Relaxed structures: VPd3

Biaxial strain was applied to VPd3 in the (001) plane. Positive strain is tensile. The atoms and the rest of the lattice relaxed, so that the only stress is the imposed one.

VPd3 (Pm-3m), spin-polarized, relaxed in AM05 (VASP):
{"group": "Pm-3m", "cell": {"a": 3.832}, "sites": [["Pd", "3c", 0, 0.5, 0.5], ["V", "1a", 0, 0, 0]]}

VPd3 (Pm-3m), spin-polarized, relaxed in r2SCAN-L (VASP):
{"group": "Pm-3m", "cell": {"a": 3.901}, "sites": [["Pd", "3c", 0, 0.5, 0.5], ["V", "1a", 0, 0, 0]]}

VPd3 (Pm-3m), -1% biaxial strain in the (001) plane, spin-polarized, relaxed in r2SCAN (VASP) (doubtful: the run may have ended in a false, metastable or unconverged electronic or spin state):
{"group": "P4/mmm", "cell": {"a": 3.838, "c": 3.931}, "sites": [["Pd", "1c", 0.5, 0.5, 0], ["Pd", "2e", 0, 0.5, 0.5], ["V", "1a", 0, 0, 0]]}

VPd3 (Pm-3m), -1% biaxial strain in the (001) plane, spin-polarized, relaxed in PBEsol (GPAW):
{"group": "P4/mmm", "cell": {"a": 3.804, "c": 3.885}, "sites": [["Pd", "1c", 0.5, 0.5, 0], ["Pd", "2e", 0, 0.5, 0.5], ["V", "1a", 0, 0, 0]]}

VPd3 (Pm-3m), -1% biaxial strain in the (001) plane, spin-polarized, relaxed in AM05 (VASP):
{"group": "P4/mmm", "cell": {"a": 3.794, "c": 3.875}, "sites": [["Pd", "1c", 0.5, 0.5, 0], ["Pd", "2e", 0, 0.5, 0.5], ["V", "1a", 0, 0, 0]]}

VPd3 (Pm-3m), -1% biaxial strain in the (001) plane, spin-polarized, relaxed in r2SCAN-L (VASP):
{"group": "P4/mmm", "cell": {"a": 3.861, "c": 3.947}, "sites": [["Pd", "1c", 0.5, 0.5, 0], ["Pd", "2e", 0, 0.5, 0.5], ["V", "1a", 0, 0, 0]]}

VPd3 (Pm-3m), -0.5% biaxial strain in the (001) plane, spin-polarized, relaxed in r2SCAN (VASP) (doubtful: the run may have ended in a false, metastable or unconverged electronic or spin state):
{"group": "P4/mmm", "cell": {"a": 3.857, "c": 3.894}, "sites": [["Pd", "1c", 0.5, 0.5, 0], ["Pd", "2e", 0, 0.5, 0.5], ["V", "1a", 0, 0, 0]]}

VPd3 (Pm-3m), -0.5% biaxial strain in the (001) plane, spin-polarized, relaxed in PBEsol (GPAW):
{"group": "P4/mmm", "cell": {"a": 3.823, "c": 3.863}, "sites": [["Pd", "1c", 0.5, 0.5, 0], ["Pd", "2e", 0, 0.5, 0.5], ["V", "1a", 0, 0, 0]]}

VPd3 (Pm-3m), -0.5% biaxial strain in the (001) plane, spin-polarized, relaxed in AM05 (VASP):
{"group": "P4/mmm", "cell": {"a": 3.813, "c": 3.853}, "sites": [["Pd", "1c", 0.5, 0.5, 0], ["Pd", "2e", 0, 0.5, 0.5], ["V", "1a", 0, 0, 0]]}

VPd3 (Pm-3m), -0.5% biaxial strain in the (001) plane, spin-polarized, relaxed in r2SCAN-L (VASP):
{"group": "P4/mmm", "cell": {"a": 3.881, "c": 3.924}, "sites": [["Pd", "1c", 0.5, 0.5, 0], ["Pd", "2e", 0, 0.5, 0.5], ["V", "1a", 0, 0, 0]]}

VPd3 (Pm-3m), +0.5% biaxial strain in the (001) plane, spin-polarized, relaxed in r2SCAN (VASP) (doubtful: the run may have ended in a false, metastable or unconverged electronic or spin state):
{"group": "P4/mmm", "cell": {"a": 3.896, "c": 3.86}, "sites": [["Pd", "1c", 0.5, 0.5, 0], ["Pd", "2e", 0, 0.5, 0.5], ["V", "1a", 0, 0, 0]]}

VPd3 (Pm-3m), +0.5% biaxial strain in the (001) plane, spin-polarized, relaxed in PBEsol (GPAW):
{"group": "P4/mmm", "cell": {"a": 3.861, "c": 3.821}, "sites": [["Pd", "1c", 0.5, 0.5, 0], ["Pd", "2e", 0, 0.5, 0.5], ["V", "1a", 0, 0, 0]]}

VPd3 (Pm-3m), +0.5% biaxial strain in the (001) plane, spin-polarized, relaxed in AM05 (VASP):
{"group": "P4/mmm", "cell": {"a": 3.851, "c": 3.811}, "sites": [["Pd", "1c", 0.5, 0.5, 0], ["Pd", "2e", 0, 0.5, 0.5], ["V", "1a", 0, 0, 0]]}

VPd3 (Pm-3m), +0.5% biaxial strain in the (001) plane, spin-polarized, relaxed in r2SCAN-L (VASP):
{"group": "P4/mmm", "cell": {"a": 3.92, "c": 3.88}, "sites": [["Pd", "1c", 0.5, 0.5, 0], ["Pd", "2e", 0, 0.5, 0.5], ["V", "1a", 0, 0, 0]]}

VPd3 (Pm-3m), +1% biaxial strain in the (001) plane, spin-polarized, relaxed in r2SCAN (VASP) (doubtful: the run may have ended in a false, metastable or unconverged electronic or spin state):
{"group": "P4/mmm", "cell": {"a": 3.915, "c": 3.829}, "sites": [["Pd", "1c", 0.5, 0.5, 0], ["Pd", "2e", 0, 0.5, 0.5], ["V", "1a", 0, 0, 0]]}

VPd3 (Pm-3m), +1% biaxial strain in the (001) plane, spin-polarized, relaxed in PBEsol (GPAW):
{"group": "P4/mmm", "cell": {"a": 3.88, "c": 3.799}, "sites": [["Pd", "1c", 0.5, 0.5, 0], ["Pd", "2e", 0, 0.5, 0.5], ["V", "1a", 0, 0, 0]]}

VPd3 (Pm-3m), +1% biaxial strain in the (001) plane, spin-polarized, relaxed in AM05 (VASP):
{"group": "P4/mmm", "cell": {"a": 3.871, "c": 3.79}, "sites": [["Pd", "1c", 0.5, 0.5, 0], ["Pd", "2e", 0, 0.5, 0.5], ["V", "1a", 0, 0, 0]]}

VPd3 (Pm-3m), +1% biaxial strain in the (001) plane, spin-polarized, relaxed in r2SCAN-L (VASP):
{"group": "P4/mmm", "cell": {"a": 3.939, "c": 3.859}, "sites": [["Pd", "1c", 0.5, 0.5, 0], ["Pd", "2e", 0, 0.5, 0.5], ["V", "1a", 0, 0, 0]]}

VPd3 (Pm-3m), +1% biaxial strain in the (001) plane, other dimensions held, spin-polarized, relaxed in r2SCAN (VASP) (doubtful: the run may have ended in a false, metastable or unconverged electronic or spin state):
{"group": "P4/mmm", "cell": {"a": 3.915, "c": 3.877}, "sites": [["Pd", "1c", 0.5, 0.5, 0], ["Pd", "2e", 0, 0.5, 0.5], ["V", "1a", 0, 0, 0]]}

VPd3 (Pm-3m), +1% biaxial strain in the (001) plane, other dimensions held, spin-polarized, relaxed in PBEsol (GPAW):
{"group": "P4/mmm", "cell": {"a": 3.88, "c": 3.842}, "sites": [["Pd", "1c", 0.5, 0.5, 0], ["Pd", "2e", 0, 0.5, 0.5], ["V", "1a", 0, 0, 0]]}

VPd3 (Pm-3m), +1% biaxial strain in the (001) plane, other dimensions held, spin-polarized, relaxed in AM05 (VASP):
{"group": "P4/mmm", "cell": {"a": 3.871, "c": 3.832}, "sites": [["Pd", "1c", 0.5, 0.5, 0], ["Pd", "2e", 0, 0.5, 0.5], ["V", "1a", 0, 0, 0]]}

VPd3 (Pm-3m), +1% biaxial strain in the (001) plane, other dimensions held, spin-polarized, relaxed in r2SCAN-L (VASP):
{"group": "P4/mmm", "cell": {"a": 3.939, "c": 3.9}, "sites": [["Pd", "1c", 0.5, 0.5, 0], ["Pd", "2e", 0, 0.5, 0.5], ["V", "1a", 0, 0, 0]]}
